Relaxed structures: In4Sb3P

In In4Sb3P, every In atom was replaced by B, Al or Ga. Each began in the structure of In4Sb3P, and the atoms and the lattice relaxed within its symmetry.

In4Sb3P (P-43m), relaxed in r2SCAN+D3(BJ) (VASP):
{"group": "P-43m", "cell": {"a": 6.36}, "sites": [["In", "4e", 0.2369, 0.2369, 0.2369], ["P", "1a", 0, 0, 0], ["Sb", "3c", 0, 0.5, 0.5]]}

B4Sb3P (P-43m), relaxed in r2SCAN (VASP):
{"group": "P-43m", "cell": {"a": 5.073}, "sites": [["B", "4e", 0.2313, 0.2313, 0.2313], ["P", "1a", 0, 0, 0], ["Sb", "3c", 0, 0.5, 0.5]]}

Al4Sb3P (P-43m), relaxed in r2SCAN (VASP):
{"group": "P-43m", "cell": {"a": 6.001}, "sites": [["Al", "4e", 0.2353, 0.2353, 0.2353], ["P", "1a", 0, 0, 0], ["Sb", "3c", 0, 0.5, 0.5]]}

Ga4Sb3P (P-43m), relaxed in r2SCAN+D3(BJ) (VASP):
{"group": "P-43m", "cell": {"a": 5.93}, "sites": [["Ga", "4e", 0.2358, 0.2358, 0.2358], ["P", "1a", 0, 0, 0], ["Sb", "3c", 0, 0.5, 0.5]]}

Ga4Sb3P (P-43m), held on the lattice of In4Sb3P, relaxed in r2SCAN (VASP):
{"group": "P-43m", "cell": {"a": 6.392}, "sites": [["Ga", "4e", 0.2374, 0.2374, 0.2374], ["P", "1a", 0, 0, 0], ["Sb", "3c", 0, 0.5, 0.5]]}
